Crystal record: Hf4RhNi (F-43m)

The starting structure is Materials Project mp-1224677.

VASP relaxed the atoms and the lattice in PBE, with PBE PAW potentials (Ni_pv, Rh_pv, Hf_pv), a 520 eV cutoff, Gaussian smearing of 0.1 eV and 4×4×4 k-points along the computed cell's own vectors. The spins are collinear and spin–orbit coupling is left out, so no moment has an orbital part. An atom's moment is the part within a sphere round it, so the atoms' moments needn't add up to the cell's.

Computing times, on virtual CPUs of a shared server
Method | k-points | Work | Runs | Total CPU time
PBE (VASP) | 4×4×4 | 1 cell of 24 atoms, relaxed | 6 | 6.6 h
A total includes any relaxation, mostly from another method's geometry, and further runs for band edges, spin states, other properties or references, whose cells and meshes can differ.

The PBE formation energy is against the pure elements, each relaxed by the same method, and has no fitted corrections. In a test on known compounds, such values lay typically 0.05 eV per atom from measured enthalpies, and over 0.18 in one case of ten. It doesn't show whether the crystal is stable against other compounds.

The crystal is cubic (F-43m). Its 24-atom cell in JSON:
{"lattice_angstrom": [[0.0, 6.0848, 6.0848], [6.0848, 0.0, 6.0848], [6.0848, 6.0848, 0.0]], "species": ["Ni", "Ni", "Ni", "Ni", "Rh", "Rh", "Rh", "Rh", "Hf", "Hf", "Hf", "Hf", "Hf", "Hf", "Hf", "Hf", "Hf", "Hf", "Hf", "Hf", "Hf", "Hf", "Hf", "Hf"], "fractional": [[0.8956, 0.8956, 0.8956], [0.8956, 0.8956, 0.3131], [0.8956, 0.3131, 0.8956], [0.3131, 0.8956, 0.8956], [0.3342, 0.3342, 0.3342], [0.3342, 0.3342, 0.9975], [0.3342, 0.9975, 0.3342], [0.9975, 0.3342, 0.3342], [0.11, 0.11, 0.11], [0.11, 0.11, 0.6699], [0.11, 0.6699, 0.11], [0.6699, 0.11, 0.11], [0.6861, 0.6861, 0.3139], [0.3139, 0.3139, 0.6861], [0.6861, 0.3139, 0.6861], [0.3139, 0.6861, 0.3139], [0.6861, 0.3139, 0.3139], [0.3139, 0.6861, 0.6861], [0.5545, 0.5545, 0.9455], [0.9455, 0.9455, 0.5545], [0.5545, 0.9455, 0.5545], [0.9455, 0.5545, 0.9455], [0.5545, 0.9455, 0.9455], [0.9455, 0.5545, 0.5545]]}

Spin moments in μB, in the same order of atoms:
PBE: 0.00 0.00 0.00 0.00 0.00 0.00 0.00 0.00 0.00 0.00 0.00 0.00 0.00 0.00 0.00 0.00 0.00 0.00 0.00 0.00 0.00 0.00 0.00 0.00

Net spin moment of the 24-atom cell: PBE gives 0.00 μB
Formation energy: PBE gives −0.478 eV/atom
Volume: PBE gives 18.77 Å³ per atom

In PBE the state given has no atom with a moment of 0.1 μB or more, and no gap or one of under 0.1 eV. Its spins started with sizes of 1.5 μB on Ni. The crystal was first relaxed from a start with parallel spins, and two other patterns of signs were then tried at that geometry. Both ended with much the same moments as the first. An order that wasn't tried may lie lower. The relaxation kept the symmetry of the atoms and their starting spins. Any distortions of under 0.02 Å were then averaged out.